Relaxed structures: Cs2P3

The amount of Sr in Cs2P3 was varied, by putting it in place of one Cs atom (10-fold site) in cells of 20 and 10 atoms. In each cell the atoms and the lattice relaxed.

Sr substituting for Cs (10-fold site) in Cs2P3 (Fmmm), 12.5% Sr, relaxed in PBEsol (VASP):
{"group": "Amm2", "cell": {"a": 9.036, "b": 15.273, "c": 9.664}, "sites": [["Cs", "2a", 0, 0, 0.2656], ["Cs", "2a", 0, 0, 0.7125], ["Cs", "2b", 0.5, 0, 0.2281], ["Cs", "8f", 0.2447, 0.2442, 0.2526], ["P", "4d", 0, 0.1344, 0.985], ["P", "4e", 0.5, 0.1413, 0.5219], ["P", "8f", 0.2212, 0.0703, 0.9817], ["P", "8f", 0.2945, 0.0704, 0.5199], ["Sr", "2b", 0.5, 0, 0.7629]]}

Sr substituting for Cs (10-fold site) in Cs2P3 (Fmmm), 25% Sr, spin-polarized, relaxed in PBEsol (VASP):
10
Lattice="4.3965 4.7144 0.0214 -4.3965 4.7144 0.0214 4.3965 0.0345 7.7427" pbc="T T T"
P -2.591 5 1.118
P 2.545 5 1.118
P 4.374 4.495 2.203
Cs 2.107 2.425 3.897
Cs 2.244 7.139 3.918
P -0.023 5.047 5.658
P 1.851 4.558 6.71
P 6.896 4.558 6.71
Sr 4.374 2.448 7.715
Cs 4.374 6.732 7.717
